Relaxed structures: Hf3TiN4

One point defect at a time was put into Hf3TiN4: N vacancy (next to 4 Hf and 2 Ti); Ti vacancy. The perfect cell has 32 atoms. Its lattice was held, and the atoms relaxed.

A neutral N vacancy (next to 4 Hf and 2 Ti) in Hf3TiN4 (Pm-3m), 32-atom cell, relaxed in PBE (VASP):
{"group": "I4/mmm", "cell": {"a": 8.96, "c": 8.96}, "sites": [["Hf", "8f", 0.25, 0.25, 0.25], ["Hf", "8i", 0, 0.2496, 0], ["Hf", "8j", 0, 0.2533, 0.5], ["N", "2a", 0, 0, 0], ["N", "4c", 0, 0.5, 0], ["N", "8h", 0.2491, 0.2491, 0], ["N", "16n", 0, 0.2508, 0.2492], ["Ti", "4d", 0, 0.5, 0.25], ["Ti", "4e", 0, 0, 0.2469]]}

A neutral Ti vacancy in Hf3TiN4 (Pm-3m), 32-atom cell, relaxed in PBE (VASP):
{"group": "Im-3m", "cell": {"a": 8.96}, "sites": [["Hf", "24h", 0, 0.248, 0.248], ["N", "8c", 0.25, 0.25, 0.25], ["N", "12d", 0, 0.25, 0.5], ["N", "12e", 0, 0, 0.2611], ["Ti", "6b", 0, 0, 0.5]]}
